Relaxed structures: PtAl

In PtAl, one Al atom in 16 was replaced by Mg, Cr or Pd. All runs used one cell of 32 atoms, in which the atoms and the lattice relaxed.

PtAl (P213), relaxed in HSE12s:
{"group": "P2_13", "cell": {"a": 4.862}, "sites": [["Al", "4a", 0.1562, 0.6562, 0.8438], ["Pt", "4a", 0.1523, 0.8477, 0.3477]]}

Mg substituting for Al in PtAl (P213), 1 in 16, relaxed in r2SCAN:
{"group": "R3", "cell": {"a": 13.806, "c": 8.492}, "sites": [["Al", "9b", 0.0207, 0.8843, 0.636], ["Al", "9b", 0.0216, 0.3855, 0.6356], ["Al", "9b", 0.0321, 0.8145, 0.9687], ["Al", "9b", 0.1658, 0.8322, 0.4281], ["Al", "9b", 0.188, 0.7183, 0.9691], ["Mg", "3a", 0, 0, 0.0936], ["Pt", "3a", 0, 0, 0.4075], ["Pt", "9b", 0.0511, 0.6985, 0.1982], ["Pt", "9b", 0.0528, 0.2032, 0.2023], ["Pt", "9b", 0.1375, 0.0201, 0.8596], ["Pt", "9b", 0.1474, 0.4499, 0.1968], ["Pt", "9b", 0.1672, 0.8323, 0.7386]]}

Mg substituting for Al in PtAl (P213), 1 in 16, relaxed in PBEsol:
{"group": "R3", "cell": {"a": 13.775, "c": 8.476}, "sites": [["Al", "9b", 0.0206, 0.8843, 0.6359], ["Al", "9b", 0.0216, 0.3855, 0.6357], ["Al", "9b", 0.0321, 0.8147, 0.9688], ["Al", "9b", 0.1658, 0.8321, 0.4282], ["Al", "9b", 0.188, 0.7183, 0.969], ["Mg", "3a", 0, 0, 0.0937], ["Pt", "3a", 0, 0, 0.4071], ["Pt", "9b", 0.0508, 0.6988, 0.1984], ["Pt", "9b", 0.0526, 0.2035, 0.2026], ["Pt", "9b", 0.1372, 0.0195, 0.8597], ["Pt", "9b", 0.148, 0.45, 0.1971], ["Pt", "9b", 0.1671, 0.8323, 0.7378]]}

Mg substituting for Al in PtAl (P213), 1 in 16, relaxed in HSE06:
{"group": "R3", "cell": {"a": 13.784, "c": 8.485}, "sites": [["Al", "9b", 0.0208, 0.8843, 0.6362], ["Al", "9b", 0.0219, 0.3857, 0.6358], ["Al", "9b", 0.032, 0.8144, 0.9687], ["Al", "9b", 0.1658, 0.8321, 0.4279], ["Al", "9b", 0.1882, 0.7185, 0.9693], ["Mg", "3a", 0, 0, 0.0934], ["Pt", "3a", 0, 0, 0.4059], ["Pt", "9b", 0.0504, 0.6994, 0.1989], ["Pt", "9b", 0.0519, 0.2038, 0.2033], ["Pt", "9b", 0.1369, 0.0186, 0.8601], ["Pt", "9b", 0.149, 0.4506, 0.1974], ["Pt", "9b", 0.1671, 0.8323, 0.7361]]}

Mg substituting for Al in PtAl (P213), 1 in 16, relaxed in HSE12s:
{"group": "R3", "cell": {"a": 13.759, "c": 8.469}, "sites": [["Al", "9b", 0.0208, 0.8843, 0.6363], ["Al", "9b", 0.0219, 0.3857, 0.6358], ["Al", "9b", 0.032, 0.8143, 0.9686], ["Al", "9b", 0.1658, 0.8322, 0.4278], ["Al", "9b", 0.1882, 0.7185, 0.9693], ["Mg", "3a", 0, 0, 0.0934], ["Pt", "3a", 0, 0, 0.4059], ["Pt", "9b", 0.0503, 0.6994, 0.1989], ["Pt", "9b", 0.0519, 0.2038, 0.2032], ["Pt", "9b", 0.1369, 0.0186, 0.8601], ["Pt", "9b", 0.1491, 0.4506, 0.1974], ["Pt", "9b", 0.1671, 0.8324, 0.736]]}

Cr substituting for Al in PtAl (P213), 1 in 16, spin-polarized, relaxed in r2SCAN:
{"group": "R3", "cell": {"a": 13.777, "c": 8.512}, "sites": [["Al", "9b", 0.0004, 0.5008, 0.0944], ["Al", "9b", 0.0208, 0.3854, 0.6357], ["Al", "9b", 0.0211, 0.8849, 0.636], ["Al", "9b", 0.0316, 0.8148, 0.9702], ["Al", "9b", 0.1889, 0.7183, 0.9668], ["Cr", "3a", 0, 0, 0.0948], ["Pt", "3a", 0, 0, 0.4133], ["Pt", "9b", 0.0508, 0.6975, 0.1971], ["Pt", "9b", 0.0529, 0.2016, 0.2002], ["Pt", "9b", 0.1375, 0.0219, 0.8603], ["Pt", "9b", 0.1471, 0.4483, 0.1973], ["Pt", "9b", 0.1663, 0.3334, 0.7393]]}

Cr substituting for Al in PtAl (P213), 1 in 16, spin-polarized, relaxed in PBEsol:
{"group": "R3", "cell": {"a": 13.74, "c": 8.485}, "sites": [["Al", "9b", 0.0002, 0.5004, 0.0942], ["Al", "9b", 0.0206, 0.3853, 0.6353], ["Al", "9b", 0.021, 0.8849, 0.6359], ["Al", "9b", 0.0314, 0.8147, 0.9705], ["Al", "9b", 0.1888, 0.7182, 0.9663], ["Cr", "3a", 0, 0, 0.0969], ["Pt", "3a", 0, 0, 0.4125], ["Pt", "9b", 0.0004, 0.4997, 0.4051], ["Pt", "9b", 0.0504, 0.6976, 0.1971], ["Pt", "9b", 0.0522, 0.2007, 0.1994], ["Pt", "9b", 0.1362, 0.0213, 0.862], ["Pt", "9b", 0.1476, 0.4482, 0.1977]]}

Cr substituting for Al in PtAl (P213), 1 in 16, spin-polarized, relaxed in HSE06:
{"group": "R3", "cell": {"a": 13.754, "c": 8.511}, "sites": [["Al", "9b", 0.0007, 0.5012, 0.0943], ["Al", "9b", 0.0209, 0.3854, 0.6361], ["Al", "9b", 0.0213, 0.8849, 0.6365], ["Al", "9b", 0.0316, 0.8147, 0.9702], ["Al", "9b", 0.1891, 0.7183, 0.9671], ["Cr", "3a", 0, 0, 0.093], ["Pt", "3a", 0, 0, 0.4127], ["Pt", "9b", 0.05, 0.6984, 0.1977], ["Pt", "9b", 0.0524, 0.2024, 0.2012], ["Pt", "9b", 0.1376, 0.0207, 0.86], ["Pt", "9b", 0.1485, 0.4487, 0.1978], ["Pt", "9b", 0.1663, 0.3336, 0.7372]]}

Cr substituting for Al in PtAl (P213), 1 in 16, spin-polarized, relaxed in HSE12s:
{"group": "R3", "cell": {"a": 13.731, "c": 8.5}, "sites": [["Al", "9b", 0.0007, 0.5013, 0.0944], ["Al", "9b", 0.021, 0.3855, 0.6363], ["Al", "9b", 0.0213, 0.8848, 0.6365], ["Al", "9b", 0.0317, 0.8148, 0.97], ["Al", "9b", 0.1891, 0.7184, 0.9676], ["Cr", "3a", 0, 0, 0.092], ["Pt", "3a", 0, 0, 0.4129], ["Pt", "9b", 0.05, 0.6985, 0.1979], ["Pt", "9b", 0.0525, 0.2029, 0.202], ["Pt", "9b", 0.1381, 0.0207, 0.8589], ["Pt", "9b", 0.1486, 0.4489, 0.1977], ["Pt", "9b", 0.1666, 0.3339, 0.7371]]}

Pd substituting for Al in PtAl (P213), 1 in 16, relaxed in r2SCAN:
{"group": "R3", "cell": {"a": 13.76, "c": 8.558}, "sites": [["Al", "9b", 0.001, 0.5027, 0.0957], ["Al", "9b", 0.0215, 0.8844, 0.6348], ["Al", "9b", 0.0224, 0.3869, 0.6366], ["Al", "9b", 0.0316, 0.8193, 0.973], ["Al", "9b", 0.1906, 0.7177, 0.9655], ["Pd", "3a", 0, 0, 0.0906], ["Pt", "3a", 0, 0, 0.4147], ["Pt", "9b", 0.0491, 0.6975, 0.1979], ["Pt", "9b", 0.0532, 0.2069, 0.2057], ["Pt", "9b", 0.1412, 0.0229, 0.8523], ["Pt", "9b", 0.1479, 0.449, 0.1968], ["Pt", "9b", 0.1669, 0.3344, 0.7399]]}

Pd substituting for Al in PtAl (P213), 1 in 16, relaxed in PBEsol:
{"group": "R3", "cell": {"a": 13.727, "c": 8.537}, "sites": [["Al", "9b", 0.0008, 0.5025, 0.0958], ["Al", "9b", 0.0213, 0.8843, 0.6347], ["Al", "9b", 0.0224, 0.3868, 0.6366], ["Al", "9b", 0.0315, 0.8195, 0.9732], ["Al", "9b", 0.1909, 0.7176, 0.965], ["Pd", "3a", 0, 0, 0.091], ["Pt", "3a", 0, 0, 0.4142], ["Pt", "9b", 0.0486, 0.6977, 0.1981], ["Pt", "9b", 0.053, 0.207, 0.2056], ["Pt", "9b", 0.1404, 0.0221, 0.8529], ["Pt", "9b", 0.1485, 0.4491, 0.1971], ["Pt", "9b", 0.1669, 0.3341, 0.739]]}

Pd substituting for Al in PtAl (P213), 1 in 16, relaxed in HSE06:
{"group": "R3", "cell": {"a": 13.729, "c": 8.562}, "sites": [["Al", "9b", 0.0012, 0.503, 0.0956], ["Al", "9b", 0.0218, 0.8844, 0.6351], ["Al", "9b", 0.0225, 0.3872, 0.637], ["Al", "9b", 0.0312, 0.8197, 0.9734], ["Al", "9b", 0.191, 0.7178, 0.9655], ["Pd", "3a", 0, 0, 0.0895], ["Pt", "3a", 0, 0, 0.4139], ["Pt", "9b", 0.0481, 0.6983, 0.199], ["Pt", "9b", 0.0524, 0.2071, 0.2067], ["Pt", "9b", 0.1411, 0.0217, 0.8518], ["Pt", "9b", 0.1494, 0.4494, 0.1972], ["Pt", "9b", 0.1667, 0.3344, 0.7375]]}

Pd substituting for Al in PtAl (P213), 1 in 16, relaxed in HSE12s:
{"group": "R3", "cell": {"a": 13.709, "c": 8.542}, "sites": [["Al", "9b", 0.001, 0.503, 0.0955], ["Al", "9b", 0.0217, 0.8842, 0.6353], ["Al", "9b", 0.0225, 0.3871, 0.637], ["Al", "9b", 0.0312, 0.8198, 0.9733], ["Al", "9b", 0.1913, 0.7178, 0.9654], ["Pd", "3a", 0, 0, 0.0901], ["Pt", "3a", 0, 0, 0.4145], ["Pt", "9b", 0.048, 0.6984, 0.199], ["Pt", "9b", 0.0524, 0.2074, 0.2068], ["Pt", "9b", 0.1413, 0.0217, 0.8518], ["Pt", "9b", 0.1494, 0.4496, 0.1971], ["Pt", "9b", 0.1668, 0.3345, 0.7373]]}
